Relaxed structures: ZrN

A uniaxial stress strained ZrN along [11-20]. Positive strain is tensile. The atoms and the rest of the lattice relaxed, so that the only stress is the imposed one.

ZrN (P63/mmc), -1.5% uniaxial strain along [11-20], relaxed in LDA (VASP):
{"group": "Cmcm", "cell": {"a": 3.1, "b": 5.472, "c": 5.429}, "sites": [["N", "4a", 0, 0, 0], ["Zr", "4c", 0, 0.3335, 0.25]]}

ZrN (P63/mmc), -0.75% uniaxial strain along [11-20], relaxed in LDA (VASP):
{"group": "Cmcm", "cell": {"a": 3.124, "b": 5.462, "c": 5.421}, "sites": [["N", "4a", 0, 0, 0], ["Zr", "4c", 0, 0.3334, 0.25]]}

ZrN (P63/mmc), +0.75% uniaxial strain along [11-20], relaxed in LDA (VASP):
{"group": "Cmcm", "cell": {"a": 3.171, "b": 5.441, "c": 5.406}, "sites": [["N", "4a", 0, 0, 0], ["Zr", "4c", 0, 0.3332, 0.75]]}

ZrN (P63/mmc), +1.5% uniaxial strain along [11-20], relaxed in LDA (VASP):
{"group": "Cmcm", "cell": {"a": 3.195, "b": 5.43, "c": 5.399}, "sites": [["N", "4a", 0, 0, 0], ["Zr", "4c", 0, 0.333, 0.75]]}

ZrN (P63/mmc), +1.5% uniaxial strain along [11-20], other dimensions held, relaxed in LDA (VASP):
{"group": "Cmcm", "cell": {"a": 3.195, "b": 5.452, "c": 5.413}, "sites": [["N", "4a", 0, 0, 0], ["Zr", "4c", 0, 0.333, 0.75]]}
